Trigonal RePdAs from first principles

RePdAs was derived from MnPdAs (P-62m) by replacing Mn by Re.

How was it computed?
Structure relaxed by PBE in the program Quantum ESPRESSO. Also run on that structure: LAK (VASP).

Computing times, on virtual CPUs of a shared server
Method | k-points | One run
PBE (Quantum ESPRESSO) | 6×6×8 | 2.2 min on 6 CPUs
LAK (VASP) | 6×6×8 | not given
One run is the wall time to compute the 9-atom cell from scratch, at fixed geometry with those k-points, plus any analysis of its bands, orbitals and charges, which differs between methods.

A machine-learned potential finds that this structure, once disturbed, distorts and gains at least 218 meV per atom. Relaxed with PBE (VASP) in place of PBE (Quantum ESPRESSO), this cell has proportions that differ by 3%, so its geometry is uncertain. The density of states is a broadened average over interpolated bands, and can be 20% or more from the value at the Fermi level itself.

What does the calculation predict?
Method | Formation energy (eV/atom) | Volume per atom (Å³) | Density of states at E_F (states/eV per atom)
PBE | 0.395 | 15.69 | 0.87
LAK | n/a | n/a | 0.78

It has no band gap in PBE, and the states at the Fermi level are mainly Re d. The machine-learned potential SevenNet-0 has no result, as it relaxes the crystal to another structure.

What is known of its stability?
In PBE it is unstable against its elements.

Where are the atoms?
The crystal is trigonal (P31m). Its primitive cell in extended XYZ format, in Å:
9
Lattice="3.101 -5.3711 0 3.101 5.3711 0 0 0 4.2382" pbc="T T T"
Re 1.275 -2.208 2.154
Re 1.275 2.208 2.154
Re 3.653 0 2.154
As 3.101 1.79 3.863
As 3.101 -1.79 3.863
As 0 0 2.228
Pd 2.29 -3.966 0.179
Pd 2.29 3.966 0.179
Pd 1.623 0 0.179